Monoclinic AcY2Tl3Te6 from first principles

This crystal was built from AcTlTe2 (R-3m) by replacing 66.7% of the Ac by Y in an ordered pattern.

Our DFT code relaxed the cell in HSE06, with our DFT code's soft PAW datasets, plane waves to 590 eV, Gaussian smearing of 0.02 eV. That geometry also served for the hybrid SOGGA11-X (VASP). A copy was also relaxed with r2SCAN (our DFT code).

Computing times, on virtual CPUs of a shared Intel Xeon server
Method | k-points | One run
HSE06 (our DFT code) | 4×4×4 | 3.8 min on 12 CPUs
HSE06 (VASP) | 2×2×2 | not given
r2SCAN (our DFT code) | 4×4×4 | 3.5 min on 2 CPUs
SOGGA11-X (VASP) | 2×2×2 | not given
One run is the wall time to compute the 12-atom cell from scratch, at fixed geometry with those k-points, plus any analysis of its bands, orbitals and charges, which differs between methods. Semilocal runs correct the energies, forces and stresses of HSE06 (VASP) for a coarse k-mesh, and a single run's time leaves them out.

Spin-orbit coupling is left out of the properties listed below, though the crystal holds Ac, Te and Tl. SOGGA11-X is a global hybrid GGA of the Minnesota family, with many parameters that were fitted to molecules. SOGGA11-X typically makes a semiconductor's gap 1.6 eV too wide.

data_AcY2Tl3Te6
_symmetry_space_group_name_H-M 'C2/m'
_symmetry_Int_Tables_number 12
_cell_length_a 7.918
_cell_length_b 13.691
_cell_length_c 8.573
_cell_angle_alpha 90
_cell_angle_beta 107.94
_cell_angle_gamma 90
loop_
_atom_site_label
_atom_site_fract_x
_atom_site_fract_y
_atom_site_fract_z
Te1 0.2508 0.1762 0.2817
Te2 0.2188 0 0.7139
Tl1 0 0.3377 0
Tl2 0 0 0
Y1 0 0.1671 0.5
Ac1 0 0.5 0.5

Ac has 6 Te at 3.29 to 3.31 Å; Y has 6 Te at 3.11 to 3.12 Å; Tl has 6 Te at 3.41 to 3.56 Å.

Band gap (eV): HSE06 gives 1.40, r2SCAN gives 1.18, SOGGA11-X gives 2.83
Formation energy (eV/atom): HSE06 gives −1.278, r2SCAN gives −1.293
Volume per atom (Å³): HSE06 gives 36.84, r2SCAN gives 36.90
Harmonic-mean electron mass (m_e): r2SCAN gives 0.625
Harmonic-mean hole mass (m_e): r2SCAN gives 0.25

In HSE06 the gap is indirect; the valence edge is mainly Te p and Tl s.

At 0 K, PBEsol in our DFT code finds no imaginary vibration at the zone centre. Its HSE06 energy of mixing from AcTlTe2 and YTlTe2 in the R-3m structure is +9 meV/atom.